Relaxed structures: CdZnS2

In CdZnS2, every Zn atom was replaced by Mg, Mn or Hg. Each began in the structure of CdZnS2, and the atoms and the lattice relaxed within its symmetry.

CdMnS2 (Cm), spin-polarized, relaxed in PBEsol (Quantum ESPRESSO):
{"group": "Cm", "cell": {"a": 13.3, "b": 4.028, "c": 6.92, "beta": 100.09}, "sites": [["Cd", "2a", 0.0017, 0.5, 0.5054], ["Cd", "2a", 0.2472, 0.5, 0.2421], ["Mn", "2a", 0.2528, 0, 0.7544], ["Mn", "2a", 0.4989, 0.5, 0.998], ["S", "2a", 0.0541, 0.5, 0.1717], ["S", "2a", 0.0706, 0, 0.7056], ["S", "2a", 0.3089, 0, 0.4486], ["S", "2a", 0.3157, 0.5, 0.9241]]}

CdMnS2 (Cm), held on the lattice of CdZnS2, spin-polarized, relaxed in PBEsol (Quantum ESPRESSO):
{"group": "Cm", "cell": {"a": 13.076, "b": 3.927, "c": 6.888, "beta": 99.63}, "sites": [["Cd", "2a", 0.2528, 0, 0.7614], ["Cd", "2a", 0.4985, 0, 0.494], ["Mn", "2a", 0.0008, 0, 0.0013], ["Mn", "2a", 0.2471, 0.5, 0.2477], ["S", "2a", 0.1839, 0, 0.0765], ["S", "2a", 0.1916, 0.5, 0.5518], ["S", "2a", 0.4291, 0.5, 0.2918], ["S", "2a", 0.4462, 0, 0.8255]]}
